Relaxed structures: PtTe2

The amount of Sn in PtTe2 was varied, by putting it in place of one Te atom in cells of 54, 27 and 18 atoms. In each cell the atoms and the lattice relaxed.

PtTe2 (P-3m1), relaxed in r2SCAN (our DFT code):
{"group": "P-3m1", "cell": {"a": 4.047, "c": 5.511}, "sites": [["Pt", "1a", 0, 0, 0], ["Te", "2d", "1/3", "2/3", 0.2478]]}

PtTe2 (P-3m1), relaxed in SOGGA (VASP) (doubtful: it relaxed to a cell whose proportions differ from the given one's by over 8%):
{"group": "P-3m1", "cell": {"a": 4.029, "c": 5.064}, "sites": [["Pt", "1a", 0, 0, 0], ["Te", "2d", "1/3", "2/3", 0.2645]]}

PtTe2 (P-3m1), relaxed in HISS (our DFT code):
{"group": "P-3m1", "cell": {"a": 4.005, "c": 5.601}, "sites": [["Pt", "1a", 0, 0, 0], ["Te", "2d", "1/3", "2/3", 0.241]]}

Sn substituting for Te in PtTe2 (P-3m1), 2.78% Sn, relaxed in r2SCAN (our DFT code):
{"group": "R3m", "cell": {"a": 12.157, "c": 32.746}, "sites": [["Pt", "9b", 0.221, 0.442, 0.4431], ["Pt", "9b", 0.2219, 0.1109, 0.4456], ["Pt", "9b", 0.222, 0.4441, 0.2781], ["Pt", "9b", 0.2221, 0.4443, 0.6112], ["Pt", "9b", 0.2222, 0.4443, 0.7771], ["Pt", "9b", 0.2222, 0.4443, 0.9446], ["Sn", "3a", 0, 0, 0.7347], ["Te", "3a", 0, 0, 0.0693], ["Te", "3a", 0, 0, 0.2366], ["Te", "3a", 0, 0, 0.4044], ["Te", "3a", 0, 0, 0.569], ["Te", "3a", 0, 0, 0.9029], ["Te", "9b", 0.1087, 0.2175, 0.8162], ["Te", "9b", 0.1089, 0.2178, 0.4885], ["Te", "9b", 0.1094, 0.2189, 0.6532], ["Te", "9b", 0.1106, 0.2212, 0.1525], ["Te", "9b", 0.1108, 0.2216, 0.3198], ["Te", "9b", 0.1109, 0.2219, 0.9858], ["Te", "18c", 0.0009, 0.3341, 0.2365], ["Te", "18c", 0.0019, 0.335, 0.0695]]}

Sn substituting for Te in PtTe2 (P-3m1), 2.78% Sn, relaxed in PBEsol (our DFT code):
{"group": "R3m", "cell": {"a": 12.134, "c": 30.755}, "sites": [["Pt", "9b", 0.1088, 0.5544, 0.5559], ["Pt", "9b", 0.1104, 0.5552, 0.7222], ["Pt", "9b", 0.1108, 0.5554, 0.2225], ["Pt", "9b", 0.111, 0.5555, 0.3889], ["Pt", "9b", 0.111, 0.2221, 0.2216], ["Pt", "9b", 0.1111, 0.2222, 0.389], ["Sn", "3a", 0, 0, 0.9332], ["Te", "3a", 0, 0, 0.0997], ["Te", "3a", 0, 0, 0.2653], ["Te", "3a", 0, 0, 0.4324], ["Te", "3a", 0, 0, 0.5992], ["Te", "3a", 0, 0, 0.766], ["Te", "9b", 0.2181, 0.109, 0.1766], ["Te", "9b", 0.2187, 0.1093, 0.8472], ["Te", "9b", 0.2188, 0.1094, 0.0116], ["Te", "9b", 0.2217, 0.1109, 0.512], ["Te", "9b", 0.2217, 0.1109, 0.3449], ["Te", "9b", 0.2221, 0.1111, 0.6786], ["Te", "18c", 0.0001, 0.3327, 0.0992], ["Te", "18c", 0.0013, 0.334, 0.9326]]}

Sn substituting for Te in PtTe2 (P-3m1), 2.78% Sn, relaxed in SOGGA (VASP):
{"group": "R3m", "cell": {"a": 12.09, "c": 30.251}, "sites": [["Pt", "9b", 0.1087, 0.5543, 0.8891], ["Pt", "9b", 0.1104, 0.5552, 0.0556], ["Pt", "9b", 0.1108, 0.5554, 0.5559], ["Pt", "9b", 0.111, 0.5555, 0.7222], ["Pt", "9b", 0.1111, 0.2222, 0.5551], ["Pt", "9b", 0.1111, 0.2222, 0.7223], ["Sn", "3a", 0, 0, 0.2669], ["Te", "3a", 0, 0, 0.0998], ["Te", "3a", 0, 0, 0.4333], ["Te", "3a", 0, 0, 0.5992], ["Te", "3a", 0, 0, 0.7662], ["Te", "3a", 0, 0, 0.9331], ["Te", "9b", 0.2184, 0.1092, 0.5097], ["Te", "9b", 0.2188, 0.1094, 0.3444], ["Te", "9b", 0.2189, 0.1094, 0.1799], ["Te", "9b", 0.2218, 0.1109, 0.8449], ["Te", "9b", 0.2218, 0.1109, 0.6778], ["Te", "9b", 0.2222, 0.1111, 0.0114], ["Te", "18c", 0, 0.3328, 0.4331], ["Te", "18c", 0.0012, 0.3338, 0.2664]]}

Sn substituting for Te in PtTe2 (P-3m1), 2.78% Sn, relaxed in HISS (our DFT code):
{"group": "R3m", "cell": {"a": 12.054, "c": 32.841}, "sites": [["Pt", "9b", 0.2205, 0.441, 0.443], ["Pt", "9b", 0.2219, 0.111, 0.4452], ["Pt", "9b", 0.222, 0.444, 0.2786], ["Pt", "9b", 0.2221, 0.4442, 0.6115], ["Pt", "9b", 0.2222, 0.4444, 0.7767], ["Pt", "9b", 0.2222, 0.4444, 0.9449], ["Sn", "3a", 0, 0, 0.7348], ["Te", "3a", 0, 0, 0.0696], ["Te", "3a", 0, 0, 0.2375], ["Te", "3a", 0, 0, 0.4051], ["Te", "3a", 0, 0, 0.5707], ["Te", "3a", 0, 0, 0.9038], ["Te", "9b", 0.1084, 0.2169, 0.4876], ["Te", "9b", 0.1086, 0.2173, 0.8151], ["Te", "9b", 0.1097, 0.2195, 0.6529], ["Te", "9b", 0.1106, 0.2212, 0.1514], ["Te", "9b", 0.1107, 0.2215, 0.3192], ["Te", "9b", 0.1109, 0.2219, 0.9853], ["Te", "18c", 0.0008, 0.3341, 0.2375], ["Te", "18c", 0.0019, 0.3348, 0.0699]]}

Sn substituting for Te in PtTe2 (P-3m1), 2.78% Sn, relaxed in HSE06 (our DFT code):
{"group": "R3m", "cell": {"a": 12.121, "c": 32.161}, "sites": [["Pt", "9b", 0.1079, 0.554, 0.5566], ["Pt", "9b", 0.1105, 0.5552, 0.7218], ["Pt", "9b", 0.1109, 0.5554, 0.3888], ["Pt", "9b", 0.111, 0.5555, 0.2229], ["Pt", "9b", 0.111, 0.222, 0.2212], ["Pt", "9b", 0.111, 0.5555, 0.0554], ["Sn", "3a", 0, 0, 0.9324], ["Te", "3a", 0, 0, 0.0975], ["Te", "3a", 0, 0, 0.2625], ["Te", "3a", 0, 0, 0.4303], ["Te", "3a", 0, 0, 0.5977], ["Te", "3a", 0, 0, 0.7641], ["Te", "9b", 0.217, 0.1085, 0.1779], ["Te", "9b", 0.2174, 0.1087, 0.8502], ["Te", "9b", 0.2191, 0.1095, 0.0133], ["Te", "9b", 0.2211, 0.1106, 0.5141], ["Te", "9b", 0.2214, 0.1107, 0.3467], ["Te", "9b", 0.2217, 0.1109, 0.6807], ["Te", "18c", 0.0001, 0.3317, 0.264], ["Te", "18c", 0.0001, 0.3326, 0.097]]}

Sn substituting for Te in PtTe2 (P-3m1), 5.56% Sn, relaxed in r2SCAN (our DFT code):
{"group": "R3m", "cell": {"a": 12.155, "c": 16.187}, "sites": [["Pt", "9b", 0.1096, 0.5548, 0.5579], ["Pt", "9b", 0.1106, 0.5553, 0.2236], ["Pt", "9b", 0.1107, 0.2213, 0.2192], ["Sn", "3a", 0, 0, 0.9784], ["Te", "3a", 0, 0, 0.3027], ["Te", "3a", 0, 0, 0.6408], ["Te", "9b", 0.2149, 0.1075, 0.1311], ["Te", "9b", 0.2176, 0.1088, 0.8104], ["Te", "9b", 0.2206, 0.1103, 0.4719], ["Te", "18c", 0.0023, 0.3348, 0.9727]]}

Sn substituting for Te in PtTe2 (P-3m1), 5.56% Sn, relaxed in PBEsol (our DFT code):
{"group": "R3m", "cell": {"a": 12.125, "c": 15.339}, "sites": [["Pt", "9b", 0.1089, 0.5545, 0.5559], ["Pt", "9b", 0.1105, 0.5552, 0.2232], ["Pt", "9b", 0.1109, 0.2217, 0.2213], ["Sn", "3a", 0, 0, 0.9791], ["Te", "3a", 0, 0, 0.3086], ["Te", "3a", 0, 0, 0.6442], ["Te", "9b", 0.215, 0.1075, 0.1296], ["Te", "9b", 0.2185, 0.1093, 0.8048], ["Te", "9b", 0.2214, 0.1107, 0.4685], ["Te", "18c", 0.0001, 0.335, 0.6431]]}

Sn substituting for Te in PtTe2 (P-3m1), 5.56% Sn, relaxed in SOGGA (VASP):
{"group": "R3m", "cell": {"a": 12.081, "c": 15.093}, "sites": [["Pt", "9b", 0.1086, 0.5543, 0.5554], ["Pt", "9b", 0.1105, 0.5553, 0.2231], ["Pt", "9b", 0.111, 0.2219, 0.2218], ["Sn", "3a", 0, 0, 0.9792], ["Te", "3a", 0, 0, 0.3099], ["Te", "3a", 0, 0, 0.6451], ["Te", "9b", 0.2149, 0.1075, 0.1291], ["Te", "9b", 0.2188, 0.1094, 0.8035], ["Te", "9b", 0.2216, 0.1108, 0.4676], ["Te", "18c", 0.0004, 0.3351, 0.6441]]}

Sn substituting for Te in PtTe2 (P-3m1), 5.56% Sn, relaxed in HISS (our DFT code):
{"group": "R3m", "cell": {"a": 12.065, "c": 16.219}, "sites": [["Pt", "9b", 0.1082, 0.5541, 0.5575], ["Pt", "9b", 0.1107, 0.2214, 0.2192], ["Pt", "9b", 0.1109, 0.5554, 0.2238], ["Sn", "3a", 0, 0, 0.9767], ["Te", "3a", 0, 0, 0.3003], ["Te", "3a", 0, 0, 0.6397], ["Te", "9b", 0.2144, 0.1072, 0.1327], ["Te", "9b", 0.2177, 0.1089, 0.8123], ["Te", "9b", 0.2207, 0.1103, 0.4737], ["Te", "18c", 0.002, 0.335, 0.971]]}

Sn substituting for Te in PtTe2 (P-3m1), 5.56% Sn, relaxed in HSE06 (our DFT code):
{"group": "R3m", "cell": {"a": 12.121, "c": 15.908}, "sites": [["Pt", "9b", 0.1086, 0.5543, 0.557], ["Pt", "9b", 0.1107, 0.5553, 0.2236], ["Pt", "9b", 0.1108, 0.2216, 0.2198], ["Sn", "3a", 0, 0, 0.9779], ["Te", "3a", 0, 0, 0.3035], ["Te", "3a", 0, 0, 0.6414], ["Te", "9b", 0.2141, 0.107, 0.1314], ["Te", "9b", 0.2179, 0.1089, 0.8095], ["Te", "9b", 0.2206, 0.1103, 0.4718], ["Te", "18c", 0.002, 0.3342, 0.9729]]}

Sn substituting for Te in PtTe2 (P-3m1), 8.33% Sn, relaxed in r2SCAN (our DFT code):
{"group": "P31m", "cell": {"a": 7.028, "c": 10.729}, "sites": [["Pt", "3c", 0, 0.6638, 0.9987], ["Pt", "3c", 0, 0.6657, 0.5008], ["Sn", "1a", 0, 0, 0.8731], ["Te", "1a", 0, 0, 0.371], ["Te", "2b", "1/3", "2/3", 0.3756], ["Te", "2b", "1/3", "2/3", 0.8739], ["Te", "3c", 0, 0.3194, 0.1245], ["Te", "3c", 0, 0.3268, 0.6283]]}

Sn substituting for Te in PtTe2 (P-3m1), 8.33% Sn, relaxed in PBEsol (our DFT code):
{"group": "P31m", "cell": {"a": 7.001, "c": 10.251}, "sites": [["Pt", "3c", 0, 0.3348, 0.4999], ["Pt", "3c", 0, 0.337, 0.9999], ["Sn", "1a", 0, 0, 0.8687], ["Te", "1a", 0, 0, 0.3667], ["Te", "2b", "1/3", "2/3", 0.3698], ["Te", "2b", "1/3", "2/3", 0.8697], ["Te", "3c", 0, 0.673, 0.6322], ["Te", "3c", 0, 0.679, 0.1299]]}

Sn substituting for Te in PtTe2 (P-3m1), 8.33% Sn, relaxed in SOGGA (VASP):
{"group": "P31m", "cell": {"a": 6.974, "c": 10.085}, "sites": [["Pt", "3c", 0, 0.6626, 0.9999], ["Pt", "3c", 0, 0.665, 0.5002], ["Sn", "1a", 0, 0, 0.1325], ["Te", "1a", 0, 0, 0.6343], ["Te", "2b", "1/3", "2/3", 0.1319], ["Te", "2b", "1/3", "2/3", 0.6319], ["Te", "3c", 0, 0.3216, 0.8687], ["Te", "3c", 0, 0.327, 0.3664]]}

Sn substituting for Te in PtTe2 (P-3m1), 8.33% Sn, relaxed in HISS (our DFT code):
{"group": "P31m", "cell": {"a": 6.981, "c": 10.665}, "sites": [["Pt", "3c", 0, 0.6621, 0.0011], ["Pt", "3c", 0, 0.6655, 0.4993], ["Sn", "1a", 0, 0, 0.1242], ["Te", "1a", 0, 0, 0.6268], ["Te", "2b", "1/3", "2/3", 0.1246], ["Te", "2b", "1/3", "2/3", 0.6234], ["Te", "3c", 0, 0.3187, 0.8772], ["Te", "3c", 0, 0.3272, 0.3734]]}

Sn substituting for Te in PtTe2 (P-3m1), 8.33% Sn, relaxed in HSE06 (our DFT code):
{"group": "P31m", "cell": {"a": 7.007, "c": 10.561}, "sites": [["Pt", "3c", 0, 0.3345, 0.5003], ["Pt", "3c", 0, 0.3376, 0.9994], ["Sn", "1a", 0, 0, 0.8733], ["Te", "1a", 0, 0, 0.3707], ["Te", "2b", "1/3", "2/3", 0.3747], ["Te", "2b", "1/3", "2/3", 0.8739], ["Te", "3c", 0, 0.673, 0.6281], ["Te", "3c", 0, 0.681, 0.1251]]}
